Relaxed structures: Ga2NP

A uniaxial stress strained Ga2NP along [100]. Positive strain is tensile. Indices refer to the conventional cell of the ordered crystal (Cm). The atoms and the rest of the lattice relaxed, so that the only stress is the imposed one.

Ga2NP (Cm), relaxed in PBEsol (VASP):
{"group": "Cm", "cell": {"a": 18.188, "b": 3.501, "c": 5.77, "beta": 90.12}, "sites": [["Ga", "2a", 0.0549, 0.5, 0.9617], ["Ga", "2a", 0.0959, 0, 0.5255], ["Ga", "2a", 0.2378, 0, 0.0323], ["Ga", "2a", 0.2915, 0.5, 0.4698], ["Ga", "2a", 0.3783, 0.5, 0.9668], ["Ga", "2a", 0.4413, 0, 0.5355], ["N", "2a", 0.0468, 0.5, 0.6247], ["N", "2a", 0.2837, 0.5, 0.1273], ["N", "2a", 0.3901, 0.5, 0.6246], ["P", "2a", 0.1149, 0, 0.1275], ["P", "2a", 0.2243, 0, 0.6272], ["P", "2a", 0.4403, 0, 0.1269]]}

Ga2NP (Cm), -1% uniaxial strain along [100], relaxed in PBEsol (VASP):
{"group": "Cm", "cell": {"a": 18.006, "b": 3.512, "c": 5.78, "beta": 90.09}, "sites": [["Ga", "2a", 0.0587, 0.5, 0.465], ["Ga", "2a", 0.1216, 0, 0.0343], ["Ga", "2a", 0.2086, 0, 0.5312], ["Ga", "2a", 0.2622, 0.5, 0.9672], ["Ga", "2a", 0.4039, 0.5, 0.4739], ["Ga", "2a", 0.445, 0, 0.0388], ["N", "2a", 0.1095, 0, 0.3756], ["N", "2a", 0.2167, 0, 0.8725], ["N", "2a", 0.4527, 0, 0.3749], ["P", "2a", 0.0602, 0.5, 0.8729], ["P", "2a", 0.2752, 0.5, 0.372], ["P", "2a", 0.3858, 0.5, 0.8716]]}

Ga2NP (Cm), +1% uniaxial strain along [100], relaxed in PBEsol (VASP):
{"group": "Cm", "cell": {"a": 18.37, "b": 3.49, "c": 5.759, "beta": 90.14}, "sites": [["Ga", "2a", 0.0547, 0.5, 0.9622], ["Ga", "2a", 0.0956, 0, 0.525], ["Ga", "2a", 0.2379, 0, 0.0319], ["Ga", "2a", 0.2916, 0.5, 0.4708], ["Ga", "2a", 0.3783, 0.5, 0.968], ["Ga", "2a", 0.4413, 0, 0.5361], ["N", "2a", 0.0464, 0.5, 0.6244], ["N", "2a", 0.2842, 0.5, 0.1272], ["N", "2a", 0.3897, 0.5, 0.6249], ["P", "2a", 0.1155, 0, 0.1266], ["P", "2a", 0.2239, 0, 0.6263], ["P", "2a", 0.4409, 0, 0.1267]]}

Ga2NP (Cm), +2% uniaxial strain along [100], relaxed in PBEsol (VASP):
{"group": "Cm", "cell": {"a": 18.552, "b": 3.481, "c": 5.748, "beta": 90.16}, "sites": [["Ga", "2a", 0.0546, 0.5, 0.9628], ["Ga", "2a", 0.0953, 0, 0.5244], ["Ga", "2a", 0.238, 0, 0.0314], ["Ga", "2a", 0.2917, 0.5, 0.4719], ["Ga", "2a", 0.3782, 0.5, 0.9691], ["Ga", "2a", 0.4412, 0, 0.5366], ["N", "2a", 0.046, 0.5, 0.6241], ["N", "2a", 0.2847, 0.5, 0.127], ["N", "2a", 0.3894, 0.5, 0.6251], ["P", "2a", 0.116, 0, 0.1256], ["P", "2a", 0.2235, 0, 0.6254], ["P", "2a", 0.4413, 0, 0.1265]]}

Ga2NP (Cm), +2% uniaxial strain along [100], other dimensions held, relaxed in PBEsol (VASP):
{"group": "Cm", "cell": {"a": 18.552, "b": 3.501, "c": 5.77, "beta": 90.12}, "sites": [["Ga", "2a", 0.0546, 0.5, 0.9627], ["Ga", "2a", 0.0955, 0, 0.5246], ["Ga", "2a", 0.238, 0, 0.0316], ["Ga", "2a", 0.2918, 0.5, 0.4716], ["Ga", "2a", 0.3782, 0.5, 0.9689], ["Ga", "2a", 0.4413, 0, 0.5364], ["N", "2a", 0.0461, 0.5, 0.6245], ["N", "2a", 0.2845, 0.5, 0.1271], ["N", "2a", 0.3895, 0.5, 0.6252], ["P", "2a", 0.1157, 0, 0.1256], ["P", "2a", 0.2238, 0, 0.6256], ["P", "2a", 0.441, 0, 0.1262]]}
